Relaxed structures: TaPd2

In TaPd2, one Pd atom in 18 was replaced by Mg, Al or Ga. All runs used one cell of 27 atoms, in which the atoms and the lattice relaxed.

Mg substituting for Pd in TaPd2 (Immm), 1 in 18, relaxed in r2SCAN:
{"group": "Imm2", "cell": {"a": 8.553, "b": 11.678, "c": 8.449}, "sites": [["Mg", "2b", 0, 0.5, 0.345], ["Pd", "2b", 0, 0.5, 0.0153], ["Pd", "4c", 0.1678, 0, 0.4991], ["Pd", "4c", 0.1699, 0, 0.8263], ["Pd", "4d", 0, 0.1633, 0.9984], ["Pd", "4d", 0, 0.1664, 0.331], ["Pd", "8e", 0.1642, 0.3382, 0.5], ["Pd", "8e", 0.1664, 0.3314, 0.8342], ["Ta", "2b", 0, 0.5, 0.6892], ["Ta", "4c", 0.1672, 0, 0.1664], ["Ta", "4d", 0, 0.1657, 0.6624], ["Ta", "8e", 0.1707, 0.3268, 0.1616]]}

Mg substituting for Pd in TaPd2 (Immm), 1 in 18, relaxed in PBEsol:
{"group": "Imm2", "cell": {"a": 8.478, "b": 11.673, "c": 8.383}, "sites": [["Mg", "2b", 0, 0.5, 0.3446], ["Pd", "2b", 0, 0.5, 0.0145], ["Pd", "4c", 0.1679, 0, 0.4994], ["Pd", "4c", 0.1695, 0, 0.8269], ["Pd", "4d", 0, 0.1635, 0.9983], ["Pd", "4d", 0, 0.1663, 0.3312], ["Pd", "8e", 0.1646, 0.3376, 0.4999], ["Pd", "8e", 0.1664, 0.3316, 0.834], ["Ta", "2b", 0, 0.5, 0.6884], ["Ta", "4c", 0.1672, 0, 0.1662], ["Ta", "4d", 0, 0.1656, 0.6628], ["Ta", "8e", 0.1705, 0.3269, 0.1618]]}

Al substituting for Pd in TaPd2 (Immm), 1 in 18, relaxed in r2SCAN:
{"group": "Imm2", "cell": {"a": 8.521, "b": 11.69, "c": 8.426}, "sites": [["Al", "2a", 0, 0, 0.3422], ["Pd", "2a", 0, 0, 0.0145], ["Pd", "4c", 0.1682, 0.5, 0.4996], ["Pd", "4c", 0.1708, 0.5, 0.827], ["Pd", "4d", 0, 0.3353, 0.3318], ["Pd", "4d", 0, 0.3369, 0.9989], ["Pd", "8e", 0.1626, 0.1611, 0.4987], ["Pd", "8e", 0.1665, 0.169, 0.8338], ["Ta", "2a", 0, 0, 0.6863], ["Ta", "4c", 0.1676, 0.5, 0.1668], ["Ta", "4d", 0, 0.335, 0.6632], ["Ta", "8e", 0.1689, 0.1724, 0.1631]]}

Al substituting for Pd in TaPd2 (Immm), 1 in 18, relaxed in PBEsol:
{"group": "Imm2", "cell": {"a": 8.456, "b": 11.668, "c": 8.364}, "sites": [["Al", "2b", 0, 0.5, 0.3424], ["Pd", "2b", 0, 0.5, 0.0144], ["Pd", "4c", 0.1681, 0, 0.4997], ["Pd", "4c", 0.1705, 0, 0.8273], ["Pd", "4d", 0, 0.1633, 0.9987], ["Pd", "4d", 0, 0.1651, 0.3319], ["Pd", "8e", 0.163, 0.3386, 0.4987], ["Pd", "8e", 0.1665, 0.3313, 0.8338], ["Ta", "2b", 0, 0.5, 0.6861], ["Ta", "4c", 0.1673, 0, 0.1667], ["Ta", "4d", 0, 0.1652, 0.6634], ["Ta", "8e", 0.169, 0.3277, 0.163]]}

Ga substituting for Pd in TaPd2 (Immm), 1 in 18, relaxed in r2SCAN:
{"group": "Imm2", "cell": {"a": 8.538, "b": 11.662, "c": 8.422}, "sites": [["Ga", "2b", 0, 0.5, 0.3387], ["Pd", "2b", 0, 0.5, 0.0107], ["Pd", "4c", 0.168, 0, 0.5001], ["Pd", "4c", 0.1689, 0, 0.8278], ["Pd", "4d", 0, 0.1637, 0.9998], ["Pd", "4d", 0, 0.1648, 0.3322], ["Pd", "8e", 0.1635, 0.3379, 0.4992], ["Pd", "8e", 0.1665, 0.3312, 0.8335], ["Ta", "2b", 0, 0.5, 0.6825], ["Ta", "4c", 0.1672, 0, 0.1674], ["Ta", "4d", 0, 0.165, 0.6639], ["Ta", "8e", 0.1686, 0.3285, 0.1637]]}

Ga substituting for Pd in TaPd2 (Immm), 1 in 18, relaxed in PBEsol:
{"group": "Imm2", "cell": {"a": 8.471, "b": 11.642, "c": 8.359}, "sites": [["Ga", "2a", 0, 0, 0.3389], ["Pd", "2a", 0, 0, 0.0107], ["Pd", "4c", 0.1679, 0.5, 0.5001], ["Pd", "4c", 0.1687, 0.5, 0.8281], ["Pd", "4d", 0, 0.3348, 0.3323], ["Pd", "4d", 0, 0.336, 0.9996], ["Pd", "8e", 0.1638, 0.1623, 0.4992], ["Pd", "8e", 0.1666, 0.1685, 0.8335], ["Ta", "2a", 0, 0, 0.6823], ["Ta", "4c", 0.1669, 0.5, 0.1672], ["Ta", "4d", 0, 0.3348, 0.6641], ["Ta", "8e", 0.1687, 0.1714, 0.1637]]}

Ga substituting for Pd in TaPd2 (Immm), 1 in 18, relaxed in r2SCAN+SOC:
{"group": "Imm2", "cell": {"a": 8.557, "b": 11.634, "c": 8.42}, "sites": [["Ga", "2a", 0, 0, 0.3386], ["Pd", "2a", 0, 0, 0.0107], ["Pd", "4c", 0.1681, 0.5, 0.5001], ["Pd", "4c", 0.1691, 0.5, 0.8277], ["Pd", "4d", 0, 0.3353, 0.3322], ["Pd", "4d", 0, 0.3364, 0.9997], ["Pd", "8e", 0.1633, 0.1621, 0.4992], ["Pd", "8e", 0.1665, 0.1688, 0.8335], ["Ta", "2a", 0, 0, 0.6825], ["Ta", "4c", 0.1673, 0.5, 0.1673], ["Ta", "4d", 0, 0.3351, 0.6639], ["Ta", "8e", 0.1684, 0.1715, 0.1638]]}
